Pd3Al (P63/mmc)

This crystal was modelled from Ag3Al (P63/mmc) by replacing Ag by Pd.

How was it computed?
We optimised the atoms and lattice with plane-wave r2SCAN in our DFT code, keeping the symmetry. For comparison we relaxed it with the hybrid HSE06 (our DFT code), PBEsol (our DFT code) and the machine-learned potential SevenNet-0.

Computing times, on virtual CPUs of a shared Intel Xeon server
Method | k-points | One run
r2SCAN (our DFT code) | 8×8×9 | 96 s on 1 CPU
r2SCAN (VASP) | 8×8×9 | not given
PBEsol (our DFT code) | 8×8×9 | 58 s on 1 CPU
SCAN (VASP) | 8×8×9 | not given
MS0 (VASP) | 8×8×9 | not given
HSE06 (our DFT code) | 7×7×7 | 1.8 min on 6 CPUs
SevenNet-0 | n/a | under 1 s on 1 CPU
PBEsol+DMFT (w2dynamics) | 10×8×8 | not given
One run is the wall time to compute the 8-atom cell from scratch, at fixed geometry with those k-points, plus any analysis of its bands, orbitals and charges, which differs between methods. DMFT's k-points and times are for primitive cells, which can have fewer atoms, and one run covers its bands and all the iterations of its loop.

A machine-learned potential finds that this structure, once disturbed, distorts and gains at least 22 meV per atom. HSE06 tends to make a metal's bands too wide and its moments too large, so a GGA is often nearer to measurement. The density of states is a broadened average over interpolated bands, and can be 20% or more from the value at the Fermi level itself.

Where are the atoms?
data_Pd3Al
_symmetry_space_group_name_H-M 'P63/mmc'
_symmetry_Int_Tables_number 194
_cell_length_a 5.541
_cell_length_b 5.541
_cell_length_c 4.376
_cell_angle_alpha 90
_cell_angle_beta 90
_cell_angle_gamma 120
loop_
_atom_site_label
_atom_site_fract_x
_atom_site_fract_y
_atom_site_fract_z
Al1 0.6667 0.3333 0.25
Pd1 0.1691 0.3382 0.25

What does the calculation predict?
Property | r2SCAN | HSE06 | PBEsol | SevenNet-0
Formation energy (eV/atom) | −0.616 | −0.766 | −0.625 | −0.639
Volume per atom (Å³) | 14.54 | 14.56 | 14.29 | 15.04
Bulk modulus (GPa) | n/a | n/a | 190 | n/a
Density of states at E_F (states/eV per atom) | 0.72 | 0.29 | 0.83 | n/a
Highest phonon at Γ (cm⁻¹) | n/a | 240 | 259 | 204

It has no band gap in r2SCAN, and the states at the Fermi level are mainly Pd d. It has none in HSE06 either. Dynamical mean-field theory (PBEsol+DMFT in w2dynamics; U = 5.1 eV and J = 0.7 eV on Pd d) describes the paramagnet at 600 K. Such results depend on U and J. The paramagnet is a Fermi liquid. It has a mass enhancement of 1.0 and no large unscreened d moment.

What is known of its stability?
At 0 K, PBEsol finds it unstable, with imaginary vibration at the zone centre (down to 82i cm⁻¹).